Relaxed structures: Al3NO3

In Al3NO3, every Al atom was replaced by Ga, Y or In. Each began in the structure of Al3NO3, and the atoms and the lattice relaxed within its symmetry.

Al3NO3 (R-3m), relaxed in r2SCAN:
{"group": "R-3m", "cell": {"a": 5.617, "c": 13.954}, "sites": [["Al", "3a", 0, 0, 0], ["Al", "6c", 0, 0, 0.3675], ["Al", "9d", 0, 0.5, 0.5], ["N", "6c", 0, 0, 0.2376], ["O", "18h", 0.0175, 0.5087, 0.7493]]}

Al3NO3 (R-3m), relaxed in r2SCAN+rVV10:
{"group": "R-3m", "cell": {"a": 5.609, "c": 13.935}, "sites": [["Al", "3a", 0, 0, 0], ["Al", "6c", 0, 0, 0.3677], ["Al", "9d", 0, 0.5, 0.5], ["N", "6c", 0, 0, 0.2377], ["O", "18h", 0.0175, 0.5088, 0.7494]]}

Ga3NO3 (R-3m), relaxed in r2SCAN:
{"group": "R-3m", "cell": {"a": 5.841, "c": 14.555}, "sites": [["Ga", "3a", 0, 0, 0], ["Ga", "6c", 0, 0, 0.3631], ["Ga", "9d", 0, 0.5, 0.5], ["N", "6c", 0, 0, 0.233], ["O", "18h", 0.0141, 0.507, 0.7472]]}

Ga3NO3 (R-3m), relaxed in PBEsol:
{"group": "R-3m", "cell": {"a": 5.851, "c": 14.585}, "sites": [["Ga", "3a", 0, 0, 0], ["Ga", "6c", 0, 0, 0.3626], ["Ga", "9d", 0, 0.5, 0.5], ["N", "6c", 0, 0, 0.2325], ["O", "18h", 0.0138, 0.5069, 0.7471]]}

Ga3NO3 (R-3m), relaxed in r2SCAN+rVV10:
{"group": "R-3m", "cell": {"a": 5.828, "c": 14.522}, "sites": [["Ga", "3a", 0, 0, 0], ["Ga", "6c", 0, 0, 0.3632], ["Ga", "9d", 0, 0.5, 0.5], ["N", "6c", 0, 0, 0.2331], ["O", "18h", 0.0141, 0.507, 0.7473]]}

Y3NO3 (R-3m), relaxed in PBEsol:
{"group": "R-3m", "cell": {"a": 6.745, "c": 16.432}, "sites": [["N", "6c", 0, 0, 0.2425], ["O", "18h", 0.027, 0.5135, 0.752], ["Y", "3a", 0, 0, 0], ["Y", "6c", 0, 0, 0.3738], ["Y", "9d", 0, 0.5, 0.5]]}

Y3NO3 (R-3m), relaxed in r2SCAN+rVV10:
{"group": "R-3m", "cell": {"a": 6.774, "c": 16.493}, "sites": [["N", "6c", 0, 0, 0.2428], ["O", "18h", 0.0273, 0.5136, 0.7521], ["Y", "3a", 0, 0, 0], ["Y", "6c", 0, 0, 0.3739], ["Y", "9d", 0, 0.5, 0.5]]}

In3NO3 (R-3m), relaxed in r2SCAN:
{"group": "R-3m", "cell": {"a": 6.438, "c": 16.039}, "sites": [["In", "3a", 0, 0, 0], ["In", "6c", 0, 0, 0.3642], ["In", "9d", 0, 0.5, 0.5], ["N", "6c", 0, 0, 0.2333], ["O", "18h", 0.0178, 0.5089, 0.7482]]}

In3NO3 (R-3m), relaxed in PBEsol:
{"group": "R-3m", "cell": {"a": 6.436, "c": 16.032}, "sites": [["In", "3a", 0, 0, 0], ["In", "6c", 0, 0, 0.3638], ["In", "9d", 0, 0.5, 0.5], ["N", "6c", 0, 0, 0.2329], ["O", "18h", 0.0173, 0.5087, 0.7481]]}

In3NO3 (R-3m), relaxed in r2SCAN+rVV10:
{"group": "R-3m", "cell": {"a": 6.42, "c": 15.996}, "sites": [["In", "3a", 0, 0, 0], ["In", "6c", 0, 0, 0.3644], ["In", "9d", 0, 0.5, 0.5], ["N", "6c", 0, 0, 0.2336], ["O", "18h", 0.0178, 0.5089, 0.7483]]}

Ga3NO3 (R-3m), held on the lattice of Al3NO3, relaxed in r2SCAN:
{"group": "R-3m", "cell": {"a": 5.617, "c": 13.954}, "sites": [["Ga", "3a", 0, 0, 0], ["Ga", "6c", 0, 0, 0.3645], ["Ga", "9d", 0, 0.5, 0.5], ["N", "6c", 0, 0, 0.2351], ["O", "18h", 0.0133, 0.5067, 0.7483]]}

Ga3NO3 (R-3m), held on the lattice of Al3NO3, relaxed in PBEsol:
{"group": "R-3m", "cell": {"a": 5.629, "c": 13.996}, "sites": [["Ga", "3a", 0, 0, 0], ["Ga", "6c", 0, 0, 0.3639], ["Ga", "9d", 0, 0.5, 0.5], ["N", "6c", 0, 0, 0.2346], ["O", "18h", 0.0129, 0.5064, 0.7482]]}

Ga3NO3 (R-3m), held on the lattice of Al3NO3, relaxed in r2SCAN+rVV10:
{"group": "R-3m", "cell": {"a": 5.609, "c": 13.935}, "sites": [["Ga", "3a", 0, 0, 0], ["Ga", "6c", 0, 0, 0.3646], ["Ga", "9d", 0, 0.5, 0.5], ["N", "6c", 0, 0, 0.2352], ["O", "18h", 0.0133, 0.5067, 0.7484]]}
